Crystal record: Sc3Mn2Si3 (Cmcm)

The starting structure is that of Sc3Co2Si3 (Cmcm), with Co replaced by Mn.

Method
VASP relaxed the atoms and the lattice in PBE, with PBE PAW potentials (Si, Sc_sv, Mn_pv), a 520 eV cutoff, Gaussian smearing of 0.1 eV and 7×7×2 k-points along the computed cell's own vectors. The spins are collinear and spin–orbit coupling is left out, so no moment has an orbital part. An atom's moment is the part within a sphere round it, so the atoms' moments needn't add up to the cell's. In a test, such moments on V to Ni lay typically 0.2 to 0.4 μB from measured ordered moments. In a test, a search of spin orders like the one below ended with antiparallel spins for three in four known antiferromagnets, and with parallel ones for seven in eight ferromagnets.

Computing times, on virtual CPUs of a shared Intel Xeon server
Method | k-points | Work | Runs | Total CPU time
PBE (VASP) | 7×7×2 | 1 cell of 16 atoms, relaxed | 5 | 2.7 h
A total includes any relaxation, mostly from another method's geometry, and further runs for band edges, spin states, other properties or references, whose cells and meshes can differ.

The PBE formation energy is against the pure elements, each relaxed by the same method, and has no fitted corrections. In a test on known compounds, such values lay typically 0.05 eV per atom from measured enthalpies, and over 0.18 in one case of ten. It doesn't show whether the crystal is stable against other compounds.

Results
Net spin moment of the 16-atom cell: PBE gives 7.38 μB
Formation energy: PBE gives −0.666 eV/atom
Volume: PBE gives 16.45 Å³ per atom

In PBE the state given has parallel spins, and no gap or one of under 0.1 eV. Its spins started with sizes of 4 μB on Mn. The crystal was first relaxed from a start with parallel spins, and two other patterns of signs were then tried at that geometry. The first state is the one given. The nearest other had antiparallel spins that cancel, and lay 8 meV per atom of Mn above it. So small a difference leaves the true order open. The relaxation kept the symmetry of the atoms and their starting spins. Any distortions of under 0.02 Å were then averaged out.

Structure
The crystal is orthorhombic (Cmcm). Its 16-atom cell in JSON:
{"lattice_angstrom": [[1.9534, -5.2074, 0.0], [1.9534, 5.2074, 0.0], [0.0, 0.0, 12.9404]], "species": ["Si", "Si", "Si", "Si", "Si", "Si", "Sc", "Sc", "Sc", "Sc", "Sc", "Sc", "Mn", "Mn", "Mn", "Mn"], "fractional": [[0.8366, 0.1634, 0.75], [0.106, 0.894, 0.9592], [0.106, 0.894, 0.5408], [0.894, 0.106, 0.0408], [0.1634, 0.8366, 0.25], [0.894, 0.106, 0.4592], [0.8548, 0.1452, 0.25], [0.5725, 0.4275, 0.1151], [0.5725, 0.4275, 0.3849], [0.4275, 0.5725, 0.6151], [0.1452, 0.8548, 0.75], [0.4275, 0.5725, 0.8849], [0.2796, 0.7204, 0.0794], [0.7204, 0.2796, 0.5794], [0.2796, 0.7204, 0.4206], [0.7204, 0.2796, 0.9206]]}

Spin moments in μB, in the same order of atoms:
PBE: −0.04 −0.05 −0.05 −0.05 −0.04 −0.05 −0.17 −0.06 −0.06 −0.06 −0.17 −0.06 2.09 2.09 2.09 2.09